Relaxed structures: HfTiAsP

The amount of Si in HfTiAsP was varied, by putting it in place of one As atom (next to 6 Hf) in cells of 32 and 16 atoms. In each cell the atoms and the lattice relaxed.

Si substituting for As (next to 6 Hf) in HfTiAsP (P-6m2), 12.5% Si, relaxed in r2SCAN (VASP):
{"group": "P-6m2", "cell": {"a": 7.273, "c": 12.201}, "sites": [["As", "1c", "1/3", "2/3", 0], ["As", "3j", 0.3337, 0.1668, 0], ["As", "3k", 0.0009, 0.5005, 0.5], ["Hf", "2h", "1/3", "2/3", 0.3566], ["Hf", "6n", 0.3304, 0.1652, 0.3584], ["P", "2i", "2/3", "1/3", 0.2396], ["P", "6n", 0.1666, 0.3331, 0.2378], ["Si", "1b", 0, 0, 0.5], ["Ti", "2g", 0, 0, 0.1326], ["Ti", "6n", 0.5001, 0.0002, 0.133]]}

Si substituting for As (next to 6 Hf) in HfTiAsP (P-6m2), 12.5% Si, relaxed in PBEsol (VASP):
{"group": "P-6m2", "cell": {"a": 7.193, "c": 12.154}, "sites": [["As", "1c", "1/3", "2/3", 0], ["As", "3j", 0.3337, 0.1668, 0], ["As", "3k", 0.0009, 0.5004, 0.5], ["Hf", "2h", "1/3", "2/3", 0.3559], ["Hf", "6n", 0.3312, 0.1656, 0.3574], ["P", "2i", "2/3", "1/3", 0.2381], ["P", "6n", 0.1665, 0.333, 0.2364], ["Si", "1b", 0, 0, 0.5], ["Ti", "2g", 0, 0, 0.1325], ["Ti", "6n", 0.5001, 0.0003, 0.1329]]}

Si substituting for As (next to 6 Hf) in HfTiAsP (P-6m2), 25% Si, relaxed in r2SCAN (VASP):
16
Lattice="3.6326 0 0 -1.8163 3.1459 0 0 0 24.457" pbc="T T T"
Ti 0 2.097 1.589
P 1.816 1.049 2.92
Hf 0 0 4.405
Si 0 2.097 6.114
Hf 0 0 7.823
P 1.816 1.049 9.308
Ti 0 2.097 10.639
As 0 0 12.241
Ti 0 2.097 13.874
P 1.816 1.049 15.143
Hf 0 0 16.594
As 0 2.097 18.343
Hf 0 0 20.091
P 1.816 1.049 21.543
Ti 0 2.097 22.812
As 0 0 24.445

Si substituting for As (next to 6 Hf) in HfTiAsP (P-6m2), 25% Si, relaxed in PBEsol (VASP):
16
Lattice="3.588 0 0 -1.794 3.1073 0 0 0 24.4125" pbc="T T T"
Ti 0 2.072 1.582
P 1.794 1.036 2.892
Hf 0 0 4.368
Si 0 2.072 6.103
Hf 0 0 7.839
P 1.794 1.036 9.315
Ti 0 2.072 10.624
As 0 0 12.224
Ti 0 2.072 13.847
P 1.794 1.036 15.098
Hf 0 0 16.558
As 0 2.072 18.309
Hf 0 0 20.061
P 1.794 1.036 21.52
Ti 0 2.072 22.772
As 0 0 24.395
